Relaxed structures: TaV4Cr

One point defect at a time was put into TaV4Cr: Cr-on-V antisite; H interstitial. The perfect cell has 24 atoms. Its lattice was held, and the atoms relaxed.

A neutral Cr-on-V antisite in TaV4Cr (F-43m), 24-atom cell, relaxed in PBE:
{"group": "R3m", "cell": {"a": 9.883, "c": 12.105}, "sites": [["Cr", "3a", 0, 0, 0.2509], ["Cr", "3a", 0, 0, 0.6255], ["Cr", "9b", 0.167, 0.334, 0.5831], ["Ta", "3a", 0, 0, 0.9989], ["Ta", "9b", 0.0001, 0.5001, 0], ["V", "9b", 0, 0.5, 0.6251], ["V", "9b", 0.083, 0.166, 0.7893], ["V", "9b", 0.1659, 0.0829, 0.4608], ["V", "18c", 0.0002, 0.2503, 0.125]]}

A neutral H interstitial in TaV4Cr (F-43m), 24-atom cell, relaxed in PBE:
25
Lattice="-6.9885 0 0 0 6.9885 0 0 0 -6.9885" pbc="T T T"
V -4.369 0.868 -6.121
V -6.107 2.612 -6.126
V -0.868 4.367 -6.12
V -2.618 6.121 -6.113
Cr -1.734 1.732 -5.257
Cr -5.237 5.233 -5.248
V -6.107 0.863 -4.377
V -4.345 2.606 -4.383
V -2.644 4.362 -4.407
V -0.875 6.119 -4.376
Ta -6.937 3.465 -3.523
Ta -3.494 6.98 -3.493
H -1.669 4.092 -2.897
V -0.868 0.868 -2.622
V -2.644 2.582 -2.626
V -4.376 4.367 -2.622
V -6.107 6.113 -2.627
Cr -5.237 1.74 -1.756
Cr -1.76 5.316 -1.673
V -2.618 0.876 -0.868
V -0.875 2.612 -0.87
V -6.107 4.362 -0.875
V -4.373 6.116 -0.873
Ta 0 -0.001 -0.001
Ta -3.494 3.496 -0.008
